Computed properties of MnNi6Mg (P-6m2)

This crystal was built from MnNi6Zn (P-6m2) by replacing Zn by Mg.

r2SCAN: meta-GGA DFT (VASP), gave the structure
PBEsol: plane-wave DFT (VASP), relaxed for itself
PET-OMat-S: machine-learned potential, relaxed for itself
r2SCAN-L: meta-GGA DFT (VASP), at the r2SCAN geometry

Computing times, on virtual CPUs of a shared Intel Xeon server
Method | k-points | One run
r2SCAN (VASP) | 9×9×9 | not given
PBEsol (VASP) | 9×9×9 | not given
r2SCAN-L (VASP) | 9×9×9 | not given
PET-OMat-S | n/a | under 1 s on 1 CPU
PBEsol+DMFT (w2dynamics) | 12×12×12 | 17 min on 8 CPUs
One run is the wall time to compute the 8-atom cell from scratch, at fixed geometry with those k-points, plus any analysis of its bands, orbitals and charges, which differs between methods. DMFT's k-points and times are for primitive cells, which can have fewer atoms, and one run covers its bands and all the iterations of its loop.

r2SCAN tends to overstate a metal's moments. The formation energy's elemental references include antiferromagnetic fcc Mn. r2SCAN-L is an orbital-free form of r2SCAN, which takes the density's Laplacian in place of the kinetic energy density. The density of states is a broadened average over interpolated bands, and can be 20% or more from the value at the Fermi level itself. Bulk MnNi6Mg was computed with parallel spins. At its relaxed geometry under PBEsol, one antiparallel start ends about 20 meV per magnetic atom higher, and no other order was tried. That test may not hold for r2SCAN, which finds much larger moments.

Property | r2SCAN | PBEsol | PET-OMat-S | r2SCAN-L
Formation energy (eV/atom) | −0.108 | −0.054 | −0.090 | n/a
Spin moment per atom (μB) | 0.89 | 0.70 | n/a | 0.79
Volume per atom (Å³) | 11.53 | 11.19 | 11.61 | n/a
Bulk modulus (GPa) | n/a | n/a | 146 | n/a
Density of states at E_F (states/eV per atom) | 0.65 | 1.04 | n/a | 0.81

It has no band gap in r2SCAN, and the states at the Fermi level are mainly Ni d. Dynamical mean-field theory (PBEsol+DMFT in w2dynamics; U = 6 eV and J = 0.76 eV on Mn d; U = 8.5 eV and J = 0.93 eV on Ni d) describes the paramagnet at 600 K. Such results depend on U and J. The paramagnet is a metal whose carriers scatter off the localised d electrons of Mn, so no mass enhancement is given. It has unscreened d moments of up to 3.4 μB.

At 0 K, PET-OMat-S finds no imaginary vibration in a supercell of 64 atoms.

The crystal is hexagonal, P-6m2 (No. 187), with a = 5.092 Å, c = 4.105 Å. Its sites are Mn 1e (2/3, 1/3, 0); Ni 3j (0.1729, 0.3458, 0), 3k (0.0075, 0.5037, 1/2); Mg 1b (0, 0, 1/2).